Crystal record: CdZn4S4Se (I-4m2)

The starting structure is that of Zn5S4Se (I-4m2), with 1/5 of the Zn replaced by Cd in one ordered arrangement.

How was it computed?
HSE06: hybrid DFT (our DFT code), gave the structure
r2SCAN: meta-GGA DFT (our DFT code), relaxed for itself
PET-MAD-S 1.6: machine-learned potential, relaxed for itself

Computing times, on virtual CPUs of a shared AMD EPYC server
Method | k-points | One run
HSE06 (our DFT code) | 6×6×6 | 84 s on 8 CPUs
HSE06 (VASP) | 4×4×4 | not given
r2SCAN (our DFT code) | 6×6×6 | 81 s on 1 CPU
MS-B86bl (VASP) | 6×6×6 | not given
r2SCAN+D4 (our DFT code) | 6×6×6 | 39 s on 1 CPU
HISS (our DFT code) | 3×3×3 | 75 s on 1 CPU
PET-MAD-S 1.6 | n/a | under 1 s on 1 CPU
One run is the wall time to compute the 10-atom cell from scratch, at fixed geometry with those k-points, plus any analysis of its bands, orbitals and charges, which differs between methods. Semilocal runs correct the energies, forces and stresses of HSE06 (VASP) for a coarse k-mesh, and a single run's time leaves them out.

The formation energy's elemental references include the S8 molecule.

Where are the atoms?
The crystal is tetragonal (I-4m2). Its primitive cell in JSON:
{"lattice_angstrom": [[0.0, -3.9306, 0.0], [-3.9306, 0.0, 0.0], [1.9653, -1.9653, -13.9914]], "species": ["S", "S", "S", "S", "Zn", "Zn", "Zn", "Zn", "Se", "Cd"], "fractional": [[0.6506, 0.8494, 0.6988], [0.0567, 0.4433, 0.8866], [0.4433, 0.0567, 0.1134], [0.8494, 0.6506, 0.3012], [0.3022, 0.6978, 0.3955], [0.6978, 0.3022, 0.6045], [0.1035, 0.8965, 0.793], [0.8965, 0.1035, 0.207], [0.25, 0.25, 0.5], [0.5, 0.5, 0.0]]}

What does the calculation predict?
Method | Band gap (eV) | Formation energy (eV/atom) | Volume per atom (Å³) | Bulk modulus (GPa)
HSE06 | 2.65 | −0.903 | 21.62 | n/a
r2SCAN | 2.09 | −0.920 | 21.26 | n/a
PET-MAD-S 1.6 | n/a | −0.943 | 21.27 | 69

In HSE06 the gap is direct; the valence edge is mainly S p and Se p; the conduction edge is mainly S s and Zn s. Local-orbital PBEsol in the program CP2K disagrees on the band gap, giving 1.34 eV.

What is known of its stability?
At 0 K, PBEsol in our DFT code finds no imaginary vibration at the zone centre.